Relaxed structures: CdI2

In a sheet of CdI2, every I atom was replaced by F, Cl or Br. Each began in the structure of CdI2, and the atoms and the in-plane lattice relaxed within its symmetry.

A sheet of CdF2, relaxed in PBEsol (VASP):
3
Lattice="3.5005 0 0 -1.7503 3.0315 0 0 0 15.4678" pbc="T T F"
F 0 2.021 6.739
Cd 1.75 1.011 7.734
F 0 0 8.729

A sheet of CdCl2, relaxed in PBEsol (VASP):
3
Lattice="3.8222 0 0 -1.9111 3.3101 0 0 0 16.0234" pbc="T T F"
Cl 0 2.207 6.578
Cd 1.911 1.103 8.012
Cl 0 0 9.446

A sheet of CdBr2, relaxed in PBEsol (VASP):
3
Lattice="3.9734 0 0 -1.9867 3.441 0 0 0 16.197" pbc="T T F"
Br 0 2.294 6.539
Cd 1.987 1.147 8.098
Br 0 0 9.658
